Computed properties of Co7AuIn4 (P2/m)

This crystal was modelled from Ni7AuIn4 (P2/m; itself made from Ni2In by substitution) by replacing Ni by Co.

The DFT code relaxed the cell in r2SCAN, with the DFT code's soft PAW datasets, plane waves to 500 eV, Gaussian smearing of 0.1 eV. A copy was also relaxed with PBEsol and the machine-learned potential MACE-MPA-0.

Computing times, on virtual CPUs of a shared Intel Xeon (Granite Rapids) server
Method | k-points | One run
r2SCAN | 6×7×4 | 91 s on 16 CPUs
PBEsol | 6×7×4 | 1.7 min on 8 CPUs
r2SCAN+rVV10 | 6×7×4 | 2.7 min on 6 CPUs
MACE-MPA-0 | n/a | under 1 s on 1 CPU
One run is the wall time to compute the 12-atom cell from scratch, at fixed geometry with those k-points, plus any analysis of its bands, orbitals and charges, which differs between methods.

r2SCAN tends to overstate a metal's moments. Bulk Co7AuIn4 was computed with parallel spins. At its relaxed geometry under PBEsol, one antiparallel start ends within 15 meV per magnetic atom, so the true order is left open. That test may not hold for r2SCAN, which finds much larger moments.

Property | Method and value
Formation energy (eV/atom) | r2SCAN gives 0.196, PBEsol gives 0.183, MACE-MPA-0 gives 0.191
Spin moment per atom (μB) | r2SCAN gives 0.83, PBEsol gives 0.61
Volume per atom (Å³) | r2SCAN gives 14.38, PBEsol gives 13.82, MACE-MPA-0 gives 14.49
Bulk modulus (GPa) | MACE-MPA-0 gives 137

It has no band gap in r2SCAN, and the states at the Fermi level are mainly Co d.

At 0 K, MACE-MPA-0 finds no imaginary vibration in a supercell of 48 atoms. In r2SCAN it is unstable against its elements.

The crystal is monoclinic (P2/m). Its primitive cell in POSCAR format:
Co7AuIn4
1.0
5.3471 0 0.0586
0 -4.2976 0
0.1818 0 -7.5061
Co In Au
7 4 1
Direct
0.5 0 0
0.1656 0.5 0.1841
0.8344 0.5 0.8159
0.5 0.5 0.5
0 0.5 0.5
0.145 0 0.6561
0.855 0 0.3439
0.681 0.5 0.1664
0.319 0.5 0.8336
0.6635 0 0.6649
0.3365 0 0.3351
0 0 0